Trigonal CuNiAgIn2 from first principles

This crystal was derived from PdNiAgIn2 (P3m1; itself made from Ni2In3 by substitution) by replacing Pd by Cu.

Method
r2SCAN: meta-GGA DFT (our DFT code), gave the structure
HSE06: hybrid DFT (our DFT code), relaxed for itself
PBEsol: plane-wave DFT (our DFT code), relaxed for itself
PET-OMat-S: machine-learned potential, relaxed for itself

Computing times, on virtual CPUs of a shared AMD EPYC server
Method | k-points | One run
r2SCAN (our DFT code) | 9×9×6 | 49 s on 1 CPU
PBEsol (our DFT code) | 9×9×6 | 36 s on 1 CPU
r2SCAN+rVV10 (our DFT code) | 9×9×6 | 42 s on 1 CPU
HSE06 (our DFT code) | 7×7×5 | 87 s on 2 CPUs
RPA@PBEsol (VASP) | n/a | not given
PET-OMat-S | n/a | under 1 s on 1 CPU
One run is the wall time to compute the 5-atom cell from scratch, at fixed geometry with those k-points, plus any analysis of its bands, orbitals and charges, which differs between methods. The RPA's time for a cell covers about twenty starts of its program, on the primitive cell and several k-meshes, which count as one run.

The properties listed below are for a state with no moment on Ni. HSE06 tends to make a metal's bands too wide and its moments too large, so a GGA is often nearer to measurement. The density of states is a broadened average over interpolated bands, and can be 20% or more from the value at the Fermi level itself.

Structure
The crystal is trigonal (P3m1). Its primitive cell in POSCAR format:
CuNiAgIn2
1.0
4.3645 0 0
-2.1823 3.7798 0
0 0 5.2766
Ni Cu Ag In
1 1 1 2
Direct
0.6667 0.3333 0.1044
0 0 0.8621
0 0 0.3584
0.6667 0.3333 0.6125
0.3333 0.6667 0.0626

Stability
At 0 K, r2SCAN finds no imaginary vibration at the zone centre. The RPA's numerical error is about 5 meV per atom in a crystal with a clear gap and 15 in one without (40 in a magnetic metal), or at times three times that, so it doesn't resolve smaller differences. Its formation energies count from magnetic elements whose own energies can be 0.1 to 0.2 eV per atom off. In RPA@PBEsol (VASP), at the r2SCAN geometry and so with some strain energy, this crystal's formation energy from the elements is −0.079 eV/atom.

Properties
Property | r2SCAN | HSE06 | PBEsol | PET-OMat-S
Formation energy (eV/atom) | −0.068 | −0.103 | −0.066 | −0.045
Volume per atom (Å³) | 17.41 | 17.68 | 17.08 | 18.06
Bulk modulus (GPa) | n/a | 93 | 108 | 84
Density of states at E_F (states/eV per atom) | 0.40 | 0.35 | 0.41 | n/a
Shear modulus (GPa) | n/a | 38 | 42 | 27
Debye temperature from elasticity (K) | n/a | 268 | 280 | 228
Highest phonon at Γ (cm⁻¹) | 226 | 222 | 232 | 210

It has no band gap in r2SCAN, and the states at the Fermi level are mainly In p and Ni d. It has none in HSE06 either.